Relaxed structures: ThNi2Ge2

The amount of Sb in strained ThNi2Ge2 was varied, by putting it in place of one Ge atom in cells of 45, 25 and 10 atoms. In each cell the atoms and the lattice normal to the strained plane relaxed.

Sb substituting for Ge in ThNi2Ge2 (I4/mmm), under +0.75% of biaxial strain in the (001) plane (on the ordered crystal's own axes), 5.56% Sb, relaxed in PBEsol:
{"group": "I4mm", "cell": {"a": 12.494, "c": 9.602}, "sites": [["Ge", "2a", 0, 0, 0.3073], ["Ge", "8c", 0.1664, 0.1664, 0.7977], ["Ge", "8c", 0.1674, 0.1674, 0.5323], ["Ge", "8d", 0, 0.3338, 0.302], ["Ge", "8d", 0, 0.3375, 0.0394], ["Ni", "4b", 0, 0.5, 0.4175], ["Ni", "8d", 0, 0.1676, 0.4174], ["Ni", "8d", 0, 0.1823, 0.9087], ["Ni", "16e", 0.1647, 0.3318, 0.9174], ["Sb", "2a", 0, 0, 0.0232], ["Th", "2a", 0, 0, 0.6627], ["Th", "8c", 0.1681, 0.1681, 0.1683], ["Th", "8d", 0, 0.3326, 0.6673]]}

Sb substituting for Ge in ThNi2Ge2 (I4/mmm), under +0.75% of biaxial strain in the (001) plane (on the ordered crystal's own axes), 5.56% Sb, relaxed in r2SCAN:
{"group": "I4mm", "cell": {"a": 12.494, "c": 9.732}, "sites": [["Ge", "2a", 0, 0, 0.3098], ["Ge", "8c", 0.1666, 0.1666, 0.7981], ["Ge", "8c", 0.1673, 0.1673, 0.5323], ["Ge", "8d", 0, 0.3343, 0.3013], ["Ge", "8d", 0, 0.3372, 0.0386], ["Ni", "4b", 0, 0.5, 0.4178], ["Ni", "8d", 0, 0.169, 0.4176], ["Ni", "8d", 0, 0.1825, 0.9081], ["Ni", "16e", 0.165, 0.332, 0.9174], ["Sb", "2a", 0, 0, 0.024], ["Th", "2a", 0, 0, 0.6631], ["Th", "8c", 0.1681, 0.1681, 0.1688], ["Th", "8d", 0, 0.3326, 0.6673]]}

Sb substituting for Ge in ThNi2Ge2 (I4/mmm), under +0.75% of biaxial strain in the (001) plane (on the ordered crystal's own axes), 10% Sb, relaxed in PBEsol:
{"group": "I4", "cell": {"a": 9.313, "c": 9.643}, "sites": [["Ge", "2a", 0, 0, 0.8409], ["Ge", "8c", 0.0915, 0.7017, 0.0712], ["Ge", "8c", 0.1006, 0.699, 0.3337], ["Ni", "4b", 0, 0.5, 0.4511], ["Ni", "8c", 0.1059, 0.1982, 0.9519], ["Ni", "8c", 0.1098, 0.2206, 0.442], ["Sb", "2a", 0, 0, 0.5555], ["Th", "2a", 0, 0, 0.2009], ["Th", "8c", 0.1009, 0.6989, 0.7013]]}

Sb substituting for Ge in ThNi2Ge2 (I4/mmm), under +0.75% of biaxial strain in the (001) plane (on the ordered crystal's own axes), 10% Sb, relaxed in r2SCAN:
{"group": "I4", "cell": {"a": 9.313, "c": 9.788}, "sites": [["Ge", "2a", 0, 0, 0.8414], ["Ge", "8c", 0.0922, 0.7013, 0.071], ["Ge", "8c", 0.1012, 0.6987, 0.3337], ["Ni", "4b", 0, 0.5, 0.4513], ["Ni", "8c", 0.1055, 0.1979, 0.9527], ["Ni", "8c", 0.1098, 0.2215, 0.4407], ["Sb", "2a", 0, 0, 0.5556], ["Th", "2a", 0, 0, 0.201], ["Th", "8c", 0.1011, 0.6988, 0.7018]]}

Sb substituting for Ge in ThNi2Ge2 (I4/mmm), under +0.75% of biaxial strain in the (001) plane (on the ordered crystal's own axes), 25% Sb, relaxed in PBEsol:
10
Lattice="2.0824 -2.0824 4.9075 -2.0824 2.0824 4.9075 -4.1647 -4.1647 0" pbc="T T T"
Ge -2.082 -2.082 1.169
Ni -2.083 -3.989 2.505
Ni -3.989 -2.083 2.505
Ni -0.176 -2.082 2.505
Ni -2.082 -0.176 2.505
Ge 0 0 3.538
Th -2.082 -2.082 4.866
Sb 0 0 6.301
Ge -2.082 -2.082 8.474
Th 0 0 9.798

Sb substituting for Ge in ThNi2Ge2 (I4/mmm), under +0.75% of biaxial strain in the (001) plane (on the ordered crystal's own axes), 25% Sb, relaxed in r2SCAN:
10
Lattice="2.0824 -2.0824 4.9784 -2.0824 2.0824 4.9784 -4.1647 -4.1647 0" pbc="T T T"
Ge -2.082 -2.082 1.203
Ni -2.079 -3.993 2.545
Ni -3.993 -2.079 2.545
Ni -0.172 -2.085 2.545
Ni -2.085 -0.172 2.545
Ge 0 0 3.576
Th -2.082 -2.082 4.922
Sb 0 0 6.383
Ge -2.082 -2.082 8.609
Th 0 0 9.931
